Relaxed structures: Hf2TiCN2

The amount of Zr in Hf2TiCN2 was varied, by putting it in place of one Hf atom (site 3 of 4) in cells of 36 and 12 atoms. In each cell the atoms and the lattice relaxed.

Hf2TiCN2 (P3m1), relaxed in r2SCAN (VASP):
{"group": "P3m1", "cell": {"a": 3.168, "c": 15.402}, "sites": [["C", "1a", 0, 0, 0.584], ["C", "1c", "2/3", "1/3", 0.4215], ["Hf", "1a", 0, 0, 0.3398], ["Hf", "1b", "1/3", "2/3", 0.9928], ["Hf", "1c", "2/3", "1/3", 0.1643], ["Hf", "1c", "2/3", "1/3", 0.6671], ["N", "1a", 0, 0, 0.0798], ["N", "1b", "1/3", "2/3", 0.2479], ["N", "1b", "1/3", "2/3", 0.7553], ["N", "1c", "2/3", "1/3", 0.9109], ["Ti", "1a", 0, 0, 0.8336], ["Ti", "1b", "1/3", "2/3", 0.503]]}

Zr substituting for Hf (site 3 of 4) in Hf2TiCN2 (P3m1), 8.33% Zr, relaxed in PBE (VASP):
{"group": "P31m", "cell": {"a": 5.508, "c": 15.487}, "sites": [["C", "1a", 0, 0, 0.5839], ["C", "2b", "1/3", "2/3", 0.5839], ["C", "3c", 0, 0.6646, 0.423], ["Hf", "2b", "1/3", "2/3", 0.34], ["Hf", "3c", 0, 0.3333, 0.9923], ["Hf", "3c", 0, 0.6666, 0.6672], ["Hf", "3c", 0, 0.6669, 0.1641], ["N", "1a", 0, 0, 0.0794], ["N", "2b", "1/3", "2/3", 0.0795], ["N", "3c", 0, 0.3333, 0.755], ["N", "3c", 0, 0.3372, 0.2476], ["N", "3c", 0, 0.6667, 0.9103], ["Ti", "1a", 0, 0, 0.8339], ["Ti", "2b", "1/3", "2/3", 0.834], ["Ti", "3c", 0, 0.3333, 0.5032], ["Zr", "1a", 0, 0, 0.3397]]}

Zr substituting for Hf (site 3 of 4) in Hf2TiCN2 (P3m1), 25% Zr, relaxed in PBE (VASP):
12
Lattice="3.1878 0 0 -1.5939 -2.7607 0 0 0 -15.4876" pbc="T T T"
Hf 0 0 -15.36
N 0 -1.84 -14.094
Ti 1.594 -0.92 -12.912
N 0 0 -11.702
Hf 0 -1.84 -10.339
C 1.594 -0.92 -9.056
Ti 0 0 -7.805
C 0 -1.84 -6.579
Zr 1.594 -0.92 -5.265
N 0 0 -3.799
Hf 0 -1.84 -2.537
N 1.594 -0.92 -1.222

Zr substituting for Hf (site 3 of 4) in Hf2TiCN2 (P3m1), 25% Zr, relaxed in r2SCAN (VASP):
12
Lattice="3.1779 0 0 -1.589 -2.7522 0 0 0 -15.4424" pbc="T T T"
Hf 0 0 -15.313
N 0 -1.835 -14.061
Ti 1.589 -0.917 -12.881
N 0 0 -11.67
Hf 0 -1.835 -10.313
C 1.589 -0.917 -9.042
Ti 0 0 -7.784
C 0 -1.835 -6.556
Zr 1.589 -0.917 -5.246
N 0 0 -3.771
Hf 0 -1.835 -2.524
N 1.589 -0.917 -1.217
